Computed properties of HfZr2Sn (Pmm2)

HfZr2Sn was modelled from HfZr2Al (Pmm2; itself made from HfZr by substitution) by replacing Al by Sn.

The geometry is from PBEsol (420 eV cutoff) under symmetry constraints. Single-point runs followed with r2SCAN.

Computing times, on virtual CPUs of a shared Intel Xeon (Granite Rapids) server
Method | k-points | One run
PBEsol | 12×8×7 | 2.1 min on 1 CPU
r2SCAN | 12×8×7 | 2.3 min on 1 CPU
One run is the wall time to compute the 4-atom cell from scratch, at fixed geometry with those k-points, plus any analysis of its bands, orbitals and charges, which differs between methods.

A machine-learned potential finds that this structure, once disturbed, distorts and gains at least 16 meV per atom. The density of states is a broadened average over interpolated bands, and can be 20% or more from the value at the Fermi level itself. The Fermi velocity is from interpolated bands, which at times puts it 10 to 20% too low.

Orthorhombic, Pmm2 (No. 25), with a = 3.172 Å, b = 5.061 Å, c = 5.394 Å
Sn 1b (0, 1/2, 0.659)
Zr 1a (0, 0, 0.008), 1c (1/2, 0, 0.515)
Hf 1d (1/2, 1/2, 0.152)

Formation energy (eV/atom): PBEsol gives −0.280
Volume per atom (Å³): PBEsol gives 21.64
Density of states at E_F (states/eV per atom): PBEsol gives 0.89, r2SCAN gives 0.81
Mean Fermi velocity (10⁵ m/s): PBEsol gives 2.7, r2SCAN gives 2.9

It has no band gap in PBEsol, and the states at the Fermi level are mainly Zr d and Hf d. The machine-learned potential SevenNet-0 has no result, as it relaxes the crystal to another structure.